Relaxed structures: Mg2RuIn

Films of Mg2RuIn with (0001) faces were cut to different thicknesses. Each has the bulk's composition, and bare surfaces. Indices refer to the conventional cell of the ordered crystal (P63/mmc). The in-plane lattice was held at the bulk's, and all atoms relaxed.

Mg2RuIn (P63/mmc), relaxed in rMS-RPBEl (VASP):
{"group": "P6_3/mmc", "cell": {"a": 4.641, "c": 8.44}, "sites": [["In", "2b", 0, 0, 0.25], ["Mg", "4f", "1/3", "2/3", 0.5768], ["Ru", "2c", "1/3", "2/3", 0.25]]}

The (0001) surface of Mg2RuIn (P63/mmc), 4.2 Å film, relaxed in r2SCAN (our DFT code):
4
Lattice="4.6211 0 0 -2.3105 4.002 0 0 0 15.892" pbc="T T F"
Mg 2.311 1.334 6.539
In 0 0 7.946
Ru 0 2.668 7.946
Mg 2.311 1.334 9.353

The (0001) surface of Mg2RuIn (P63/mmc), 4.2 Å film, relaxed in PBEsol (our DFT code):
4
Lattice="4.5999 0 0 -2.2999 3.9836 0 0 0 15.892" pbc="T T F"
Mg 2.3 1.328 6.532
In 0 0 7.946
Ru 0 2.656 7.946
Mg 2.3 1.328 9.36

The (0001) surface of Mg2RuIn (P63/mmc), 4.2 Å film, relaxed in rMS-RPBEl (VASP):
4
Lattice="4.6408 0 0 -2.3204 4.019 0 0 0 15.892" pbc="T T F"
Mg 2.32 1.34 6.52
In 0 0 7.946
Ru 0 2.679 7.946
Mg 2.32 1.34 9.372

The (0001) surface of Mg2RuIn (P63/mmc), 8.3 Å film, relaxed in r2SCAN (our DFT code):
8
Lattice="4.6211 0 0 -2.3105 4.002 0 0 0 20.0585" pbc="T T F"
Mg 2.311 1.334 6.582
In 0 0 7.876
Ru 0 2.668 7.921
Mg 2.311 1.334 9.442
Mg 0 2.668 10.617
Ru 2.311 1.334 12.138
In 0 0 12.182
Mg 0 2.668 13.476

The (0001) surface of Mg2RuIn (P63/mmc), 8.3 Å film, relaxed in PBEsol (our DFT code):
8
Lattice="4.5999 0 0 -2.2999 3.9836 0 0 0 20.0585" pbc="T T F"
Mg 2.3 1.328 6.582
In 0 0 7.925
Ru 0 2.656 7.921
Mg 2.3 1.328 9.447
Mg 0 2.656 10.612
In 0 0 12.133
Ru 2.3 1.328 12.137
Mg 0 2.656 13.476

The (0001) surface of Mg2RuIn (P63/mmc), 8.3 Å film, relaxed in rMS-RPBEl (VASP):
8
Lattice="4.6408 0 0 -2.3204 4.019 0 0 0 20.0585" pbc="T T F"
Mg 2.32 1.34 6.531
In 0 0 7.861
Ru 0 2.679 7.89
Mg 2.32 1.34 9.428
Mg 0 2.679 10.63
In 0 0 12.198
Ru 2.32 1.34 12.168
Mg 0 2.679 13.527

The (0001) surface of Mg2RuIn (P63/mmc), 12.5 Å film, relaxed in r2SCAN (our DFT code):
12
Lattice="4.6211 0 0 -2.3105 4.002 0 0 0 24.2249" pbc="T T F"
Mg 2.311 1.334 6.545
In 0 0 7.811
Ru 0 2.668 7.923
Mg 2.311 1.334 9.395
Mg 0 2.668 10.64
In 0 0 12.112
Ru 2.311 1.334 12.112
Mg 0 2.668 13.585
Mg 2.311 1.334 14.83
Ru 0 2.668 16.302
In 0 0 16.414
Mg 2.311 1.334 17.68

The (0001) surface of Mg2RuIn (P63/mmc), 12.5 Å film, relaxed in PBEsol (our DFT code):
12
Lattice="4.5999 0 0 -2.2999 3.9836 0 0 0 24.2249" pbc="T T F"
Mg 2.3 1.328 6.552
In 0 0 7.87
Ru 0 2.656 7.929
Mg 2.3 1.328 9.405
Mg 0 2.656 10.642
In 0 0 12.112
Ru 2.3 1.328 12.112
Mg 0 2.656 13.583
Mg 2.3 1.328 14.82
Ru 0 2.656 16.296
In 0 0 16.355
Mg 2.3 1.328 17.673

The (0001) surface of Mg2RuIn (P63/mmc), 12.5 Å film, relaxed in rMS-RPBEl (VASP):
12
Lattice="4.6408 0 0 -2.3204 4.019 0 0 0 24.2249" pbc="T T F"
Mg 2.32 1.34 6.488
In 0 0 7.831
Ru 0 2.679 7.881
Mg 2.32 1.34 9.37
Mg 0 2.679 10.63
In 0 0 12.112
Ru 2.32 1.34 12.112
Mg 0 2.679 13.595
Mg 2.32 1.34 14.855
Ru 0 2.679 16.343
In 0 0 16.394
Mg 2.32 1.34 17.737

The (0001) surface of Mg2RuIn (P63/mmc), 16.7 Å film, relaxed in r2SCAN (our DFT code):
16
Lattice="4.6211 0 0 -2.3105 4.002 0 0 0 28.3914" pbc="T T F"
Mg 2.311 1.334 6.565
In 0 0 7.83
Ru 0 2.668 7.933
Mg 2.311 1.334 9.404
Mg 0 2.668 10.638
In 0 0 12.097
Ru 2.311 1.334 12.125
Mg 0 2.668 13.546
Mg 2.311 1.334 14.846
In 0 0 16.295
Ru 0 2.668 16.266
Mg 2.311 1.334 17.754
Mg 0 2.668 18.988
Ru 2.311 1.334 20.458
In 0 0 20.561
Mg 0 2.668 21.827

The (0001) surface of Mg2RuIn (P63/mmc), 16.7 Å film, relaxed in PBEsol (our DFT code):
16
Lattice="4.5999 0 0 -2.2999 3.9836 0 0 0 28.3914" pbc="T T F"
Mg 2.3 1.328 6.578
In 0 0 7.893
Ru 0 2.656 7.946
Mg 2.3 1.328 9.42
Mg 0 2.656 10.645
In 0 0 12.101
Ru 2.3 1.328 12.132
Mg 0 2.656 13.548
Mg 2.3 1.328 14.843
In 0 0 16.291
Ru 0 2.656 16.26
Mg 2.3 1.328 17.746
Mg 0 2.656 18.971
Ru 2.3 1.328 20.445
In 0 0 20.499
Mg 0 2.656 21.813
